Relaxed structures: CaMo6S8

The amount of I in CaMo6S8 was varied, by putting it in place of one S atom (next to 1 Ca and 3 Mo) in cells of 30 and 15 atoms. In each cell the atoms and the lattice relaxed.

CaMo6S8 (R-3), relaxed in vdW-DF-cx (VASP):
{"group": "R-3", "cell": {"a": 9.052, "c": 11.343}, "sites": [["Ca", "3a", 0, 0, 0], ["Mo", "18f", 0.0175, 0.1777, 0.4002], ["S", "6c", 0, 0, 0.2383], ["S", "18f", 0.0018, 0.3743, 0.2484]]}

CaMo6S8 (R-3), relaxed in vdW-DF3-opt2 (Quantum ESPRESSO):
{"group": "R-3", "cell": {"a": 9.104, "c": 11.366}, "sites": [["Ca", "3a", 0, 0, 0], ["Mo", "18f", 0.0172, 0.177, 0.4004], ["S", "6c", 0, 0, 0.2382], ["S", "18f", 0.0024, 0.375, 0.2489]]}

I substituting for S (next to 1 Ca and 3 Mo) in CaMo6S8 (R-3), 6.25% I, relaxed in r2SCAN (our DFT code):
30
Lattice="-9.5064 0.048 -0.0382 4.7945 -8.5678 -0.1373 -4.7049 -2.6683 7.2872" pbc="T T T"
Mo -5.566 -4.107 0.715
Mo -3.193 -2.923 0.706
Mo -5.449 -1.481 0.712
S -3.389 -5.364 0.849
S -7.6 -2.693 0.814
S -3.191 -0.505 0.824
S 0.06 -5.832 1.05
I -4.753 -8.511 1.965
S -1.234 -8.888 2.655
S -6.421 -5.23 2.765
S -1.899 -3.097 2.807
Mo -4.068 -4.269 2.899
Mo -6.313 -2.764 2.909
Mo -3.952 -1.623 2.909
Ca -9.283 -4.805 3.499
Mo -5.575 -9.783 4.301
Mo -3.193 -8.557 4.304
Mo -5.407 -7.072 4.291
S -7.58 -8.302 4.364
S -3.088 -6.111 4.41
S -8.281 -2.497 4.569
S -4.86 -3.086 4.769
S -9.405 -5.484 6.126
S -5.887 -5.853 6.331
S -6.326 -10.842 6.35
Ca -8.976 -9.818 6.37
S -1.877 -8.628 6.397
Mo -4.008 -9.848 6.473
Mo -6.162 -8.35 6.453
Mo -3.86 -7.13 6.486

I substituting for S (next to 1 Ca and 3 Mo) in CaMo6S8 (R-3), 6.25% I, relaxed in PBEsol (our DFT code):
30
Lattice="-9.2977 0.0603 -0.0652 4.7011 -8.3412 -0.1303 -4.5768 -2.5825 7.2363" pbc="T T T"
Mo -5.481 -4.048 0.635
Mo -3.083 -2.841 0.674
Mo -5.314 -1.383 0.677
S -3.348 -5.259 0.847
S -7.44 -2.585 0.775
S -3.06 -0.441 0.893
S 0.035 -5.668 1.039
I -4.597 -8.272 1.966
S -1.126 -8.566 2.616
S -6.3 -5.108 2.67
S -1.835 -3 2.776
Mo -3.976 -4.185 2.874
Mo -6.203 -2.675 2.87
Mo -3.81 -1.517 2.946
Ca -9.117 -4.72 3.466
Mo -5.455 -9.54 4.232
Mo -3.032 -8.336 4.225
Mo -5.26 -6.82 4.222
S -7.401 -8.018 4.352
S -2.947 -5.924 4.376
S -8.081 -2.45 4.541
S -4.753 -2.985 4.717
S -9.179 -5.334 6.064
S -6.169 -10.546 6.284
Ca -8.758 -9.583 6.324
S -1.797 -8.398 6.31
S -5.739 -5.628 6.257
Mo -3.882 -9.611 6.449
Mo -6.052 -8.081 6.433
Mo -3.707 -6.891 6.452

I substituting for S (next to 1 Ca and 3 Mo) in CaMo6S8 (R-3), 6.25% I, relaxed in vdW-DF3-opt2 (Quantum ESPRESSO):
30
Lattice="-9.3459 0.0984 -0.0896 4.7589 -8.4184 -0.1139 -4.5714 -2.5864 7.2775" pbc="T T T"
Mo -5.479 -4.036 0.657
Mo -3.087 -2.841 0.683
Mo -5.325 -1.377 0.675
S -7.475 -2.569 0.776
S -3.328 -5.282 0.852
S -3.053 -0.42 0.865
S 0.07 -5.712 1.045
I -4.573 -8.315 1.959
S -1.089 -8.612 2.634
S -6.33 -5.127 2.698
S -1.813 -3.016 2.785
Mo -3.977 -4.19 2.886
Mo -6.208 -2.671 2.874
Mo -3.824 -1.523 2.933
Ca -9.206 -4.764 3.48
Mo -5.431 -9.575 4.263
Mo -3.015 -8.378 4.264
Mo -5.234 -6.855 4.252
S -7.41 -8.038 4.369
S -2.885 -5.939 4.402
S -8.124 -2.457 4.543
S -4.765 -2.997 4.748
S -9.169 -5.334 6.092
S -6.168 -10.616 6.317
S -5.706 -5.635 6.292
Ca -8.754 -9.619 6.356
S -1.744 -8.45 6.357
Mo -3.857 -9.66 6.471
Mo -6.016 -8.123 6.452
Mo -3.681 -6.93 6.48

I substituting for S (next to 1 Ca and 3 Mo) in CaMo6S8 (R-3), 6.25% I, relaxed in HSE06 (our DFT code):
30
Lattice="-9.4866 0.0486 -0.0223 4.7854 -8.5479 -0.1357 -4.707 -2.6695 7.2748" pbc="T T T"
Mo -5.546 -4.083 0.735
Mo -3.191 -2.923 0.723
Mo -5.431 -1.481 0.725
S -7.571 -2.678 0.832
S -3.195 -0.519 0.816
S -3.379 -5.343 0.854
S 0.064 -5.802 1.041
I -4.757 -8.493 2.001
S -1.258 -8.9 2.651
S -6.396 -5.211 2.772
S -1.91 -3.106 2.801
Mo -4.063 -4.26 2.892
Mo -6.296 -2.759 2.914
Mo -3.951 -1.639 2.899
Ca -9.25 -4.787 3.51
Mo -5.565 -9.759 4.313
Mo -3.211 -8.537 4.316
Mo -5.402 -7.072 4.302
S -7.563 -8.297 4.362
S -3.108 -6.102 4.413
S -8.269 -2.481 4.574
S -4.855 -3.1 4.751
S -9.388 -5.463 6.143
S -6.313 -10.818 6.349
S -5.883 -5.858 6.331
Ca -8.973 -9.797 6.365
S -1.896 -8.607 6.399
Mo -6.153 -8.34 6.439
Mo -4.017 -9.818 6.463
Mo -3.871 -7.124 6.473

I substituting for S (next to 1 Ca and 3 Mo) in CaMo6S8 (R-3), 12.5% I, relaxed in r2SCAN (our DFT code):
{"group": "R3", "cell": {"a": 9.3, "c": 11.816}, "sites": [["Ca", "3a", 0, 0, 0.972], ["I", "3a", 0, 0, 0.224], ["Mo", "9b", 0.0146, 0.1739, 0.4135], ["Mo", "9b", 0.1719, 0.157, 0.5966], ["S", "3a", 0, 0, 0.7514], ["S", "9b", 0.0064, 0.3807, 0.2569], ["S", "9b", 0.0444, 0.6992, 0.0839]]}

I substituting for S (next to 1 Ca and 3 Mo) in CaMo6S8 (R-3), 12.5% I, relaxed in PBEsol (our DFT code):
{"group": "R3", "cell": {"a": 9.114, "c": 11.684}, "sites": [["Ca", "3a", 0, 0, 0.9738], ["I", "3a", 0, 0, 0.2245], ["Mo", "9b", 0.0162, 0.1789, 0.4109], ["Mo", "9b", 0.1734, 0.6836, 0.2651], ["S", "3a", 0, 0, 0.7524], ["S", "9b", 0.0033, 0.3792, 0.2553], ["S", "9b", 0.043, 0.7022, 0.0852]]}

I substituting for S (next to 1 Ca and 3 Mo) in CaMo6S8 (R-3), 12.5% I, relaxed in vdW-DF-cx (VASP):
{"group": "R3", "cell": {"a": 9.117, "c": 11.743}, "sites": [["Ca", "3a", 0, 0, 0.9741], ["I", "3a", 0, 0, 0.2246], ["Mo", "9b", 0.0165, 0.1787, 0.4114], ["Mo", "9b", 0.1738, 0.6837, 0.2645], ["S", "3a", 0, 0, 0.7525], ["S", "9b", 0.0011, 0.378, 0.2549], ["S", "9b", 0.0417, 0.7032, 0.0854]]}

I substituting for S (next to 1 Ca and 3 Mo) in CaMo6S8 (R-3), 12.5% I, relaxed in vdW-DF3-opt2 (Quantum ESPRESSO):
{"group": "R3", "cell": {"a": 9.17, "c": 11.779}, "sites": [["Ca", "3a", 0, 0, 0.9735], ["I", "3a", 0, 0, 0.2242], ["Mo", "9b", 0.0162, 0.178, 0.4118], ["Mo", "9b", 0.1742, 0.6834, 0.2644], ["S", "3a", 0, 0, 0.7524], ["S", "9b", 0.0016, 0.3786, 0.2554], ["S", "9b", 0.0423, 0.7028, 0.085]]}

I substituting for S (next to 1 Ca and 3 Mo) in CaMo6S8 (R-3), 12.5% I, relaxed in HSE06 (our DFT code):
{"group": "R3", "cell": {"a": 9.254, "c": 11.763}, "sites": [["Ca", "3a", 0, 0, 0.9723], ["I", "3a", 0, 0, 0.2251], ["Mo", "9b", 0.015, 0.1735, 0.4136], ["Mo", "9b", 0.1716, 0.1562, 0.5962], ["S", "3a", 0, 0, 0.7508], ["S", "9b", 0.0072, 0.3812, 0.2565], ["S", "9b", 0.045, 0.6999, 0.0843]]}
